Tetragonal MgFeO2 from first principles

MgFeO2 was built from CaFeO2 (P4/mmm) by replacing Ca by Mg.

The geometry is from PBE (VASP, 520 eV cutoff) under symmetry constraints. Single-point runs followed with r2SCAN (VASP). Values from the machine-learned potential SevenNet-l3i5 follow a separate relaxation.

Computing times, on virtual CPUs of a shared server
Method | k-points | One run
PBE (VASP) | 10×10×12 | 95 s on 1 CPU
r2SCAN (VASP) | 10×10×12 | 4.6 min on 1 CPU
SevenNet-l3i5 | n/a | under 1 s on 1 CPU
One run is the wall time to compute the 4-atom cell from scratch, at fixed geometry with those k-points, plus any analysis of its bands, orbitals and charges, which differs between methods.

A machine-learned potential finds that this structure, once disturbed, distorts and gains at least 234 meV per atom. The density of states is a broadened average over interpolated bands, and can be 20% or more from the value at the Fermi level itself. PBE often misses the gap of magnetic compounds like this one. The Fermi velocity is from interpolated bands, which at times puts it 10 to 20% too low. Bulk MgFeO2 was computed with parallel spins. At its relaxed geometry under PBE, the lower of two antiparallel starts ends about 170 meV per magnetic atom higher, and no other order was tried.

data_MgFeO2
_symmetry_space_group_name_H-M 'P4/mmm'
_symmetry_Int_Tables_number 123
_cell_length_a 3.776
_cell_length_b 3.776
_cell_length_c 2.882
_cell_angle_alpha 90
_cell_angle_beta 90
_cell_angle_gamma 90
loop_
_atom_site_label
_atom_site_fract_x
_atom_site_fract_y
_atom_site_fract_z
O1 0 0.5 0
Mg1 0.5 0.5 0.5
Fe1 0 0 0

At 0 K, SevenNet-l3i5 finds it unstable, with imaginary vibration at the zone centre (down to 254i cm⁻¹).

Property | Method and value
Formation energy (eV/atom) | PBE gives −1.580
Spin moment per atom (μB) | PBE gives 0.74, r2SCAN gives 0.87
Volume per atom (Å³) | PBE gives 10.28, SevenNet-l3i5 gives 11.37
Density of states at E_F (states/eV per atom) | PBE gives 0.44, r2SCAN gives 0.28
Mean Fermi velocity (10⁵ m/s) | PBE gives 3.9, r2SCAN gives 4.5

It has no band gap in PBE, and the states at the Fermi level are mainly Fe d.